Relaxed structures: HfMnIr2Co2Ga2

In HfMnIr2Co2Ga2, every Mn atom was replaced by Ti or Fe. Each began in the structure of HfMnIr2Co2Ga2, and the atoms and the lattice relaxed within its symmetry.

HfMnIr2Co2Ga2 (P-4m2), spin-polarized, relaxed in LDA (our DFT code) (doubtful: the result may have an error that comes from the set-up or the analysis):
{"group": "P-4m2", "cell": {"a": 4.089, "c": 6.269}, "sites": [["Co", "2g", 0, 0.5, 0.2696], ["Ga", "1b", 0.5, 0.5, 0], ["Ga", "1d", 0, 0, 0.5], ["Hf", "1a", 0, 0, 0], ["Ir", "2g", 0, 0.5, 0.7355], ["Mn", "1c", 0.5, 0.5, 0.5]]}

HfMnIr2Co2Ga2 (P-4m2), spin-polarized, relaxed in r2SCAN (our DFT code) (doubtful: the result may have an error that comes from the set-up or the analysis):
{"group": "P-4m2", "cell": {"a": 4.23, "c": 6.178}, "sites": [["Co", "2g", 0, 0.5, 0.2661], ["Ga", "1b", 0.5, 0.5, 0], ["Ga", "1d", 0, 0, 0.5], ["Hf", "1a", 0, 0, 0], ["Ir", "2g", 0, 0.5, 0.7392], ["Mn", "1c", 0.5, 0.5, 0.5]]}

HfTiIr2Co2Ga2 (P-4m2), spin-polarized, relaxed in LDA (our DFT code) (doubtful):
{"group": "P-4m2", "cell": {"a": 4.01, "c": 6.67}, "sites": [["Co", "2g", 0, 0.5, 0.2642], ["Ga", "1b", 0.5, 0.5, 0], ["Ga", "1d", 0, 0, 0.5], ["Hf", "1a", 0, 0, 0], ["Ir", "2g", 0, 0.5, 0.7389], ["Ti", "1c", 0.5, 0.5, 0.5]]}

HfTiIr2Co2Ga2 (P-4m2), spin-polarized, relaxed in r2SCAN (our DFT code):
{"group": "P-4m2", "cell": {"a": 4.301, "c": 6.131}, "sites": [["Co", "2g", 0, 0.5, 0.2607], ["Ga", "1b", 0.5, 0.5, 0], ["Ga", "1d", 0, 0, 0.5], ["Hf", "1a", 0, 0, 0], ["Ir", "2g", 0, 0.5, 0.7398], ["Ti", "1c", 0.5, 0.5, 0.5]]}

HfFeIr2Co2Ga2 (P-4m2), spin-polarized, relaxed in LDA (our DFT code):
{"group": "P-4m2", "cell": {"a": 3.954, "c": 6.644}, "sites": [["Co", "2g", 0, 0.5, 0.2762], ["Fe", "1c", 0.5, 0.5, 0.5], ["Ga", "1b", 0.5, 0.5, 0], ["Ga", "1d", 0, 0, 0.5], ["Hf", "1a", 0, 0, 0], ["Ir", "2g", 0, 0.5, 0.7353]]}

HfTiIr2Co2Ga2 (P-4m2), held on the lattice of HfMnIr2Co2Ga2, spin-polarized, relaxed in PBEsol (VASP):
{"group": "P-4m2", "cell": {"a": 4.186, "c": 6.153}, "sites": [["Co", "2g", 0, 0.5, 0.2615], ["Ga", "1b", 0.5, 0.5, 0], ["Ga", "1d", 0, 0, 0.5], ["Hf", "1a", 0, 0, 0], ["Ir", "2g", 0, 0.5, 0.7394], ["Ti", "1c", 0.5, 0.5, 0.5]]}

HfTiIr2Co2Ga2 (P-4m2), held on the lattice of HfMnIr2Co2Ga2, spin-polarized, relaxed in LDA (our DFT code) (doubtful):
{"group": "P-4m2", "cell": {"a": 4.086, "c": 6.276}, "sites": [["Co", "2g", 0, 0.5, 0.2627], ["Ga", "1b", 0.5, 0.5, 0], ["Ga", "1d", 0, 0, 0.5], ["Hf", "1a", 0, 0, 0], ["Ir", "2g", 0, 0.5, 0.7388], ["Ti", "1c", 0.5, 0.5, 0.5]]}

HfTiIr2Co2Ga2 (P-4m2), held on the lattice of HfMnIr2Co2Ga2, spin-polarized, relaxed in r2SCAN (our DFT code):
{"group": "P-4m2", "cell": {"a": 4.23, "c": 6.179}, "sites": [["Co", "2g", 0, 0.5, 0.2613], ["Ga", "1b", 0.5, 0.5, 0], ["Ga", "1d", 0, 0, 0.5], ["Hf", "1a", 0, 0, 0], ["Ir", "2g", 0, 0.5, 0.7394], ["Ti", "1c", 0.5, 0.5, 0.5]]}
